Relaxed structures: AlP

Films of AlP with (110) faces were cut to different thicknesses. Each has the bulk's composition, and bare surfaces. The in-plane lattice was held at the bulk's, and all atoms relaxed.

The (110) surface of AlP (F-43m), 3.9 Å film, relaxed in r2SCAN (VASP):
4
Lattice="5.4724 0 0 0 3.8695 0 0 0 14.9348" pbc="T T F"
P 1.592 0 6.34
Al 2.512 1.935 7.218
Al 5.249 0 7.717
P 4.328 1.935 8.594

The (110) surface of AlP (F-43m), 7.7 Å film, relaxed in r2SCAN (VASP):
8
Lattice="5.4724 0 0 0 3.8695 0 0 0 18.8044" pbc="T T F"
P 1.373 0 6.323
Al 2.473 1.935 6.955
Al 0.133 0 8.322
P 4.229 1.935 8.479
P 1.493 0 10.326
Al 2.87 1.935 10.483
Al 5.209 0 11.85
P 4.109 1.935 12.481

The (110) surface of AlP (F-43m), 11.6 Å film, relaxed in r2SCAN (VASP):
12
Lattice="5.4724 0 0 0 3.8695 0 0 0 22.674" pbc="T T F"
P 1.328 0 6.329
Al 2.432 1.935 6.937
Al 0.097 0 8.342
P 4.2 1.935 8.452
P 1.437 0 10.335
Al 2.819 1.935 10.404
Al 0.082 0 12.27
P 4.173 1.935 12.339
P 1.464 0 14.222
Al 2.833 1.935 14.332
Al 5.169 0 15.737
P 4.064 1.935 16.345

The (110) surface of AlP (F-43m), 15.5 Å film, relaxed in r2SCAN (VASP):
16
Lattice="5.4724 0 0 0 3.8695 0 0 0 26.5436" pbc="T T F"
P 1.307 0 6.333
Al 2.413 1.935 6.938
Al 0.079 0 8.347
P 4.181 1.935 8.45
P 1.414 0 10.343
Al 2.794 1.935 10.395
Al 0.062 0 12.288
P 4.166 1.935 12.318
P 1.43 0 14.225
Al 2.798 1.935 14.256
Al 0.058 0 16.149
P 4.15 1.935 16.2
P 1.445 0 18.093
Al 2.815 1.935 18.196
Al 5.149 0 19.606
P 4.043 1.935 20.211
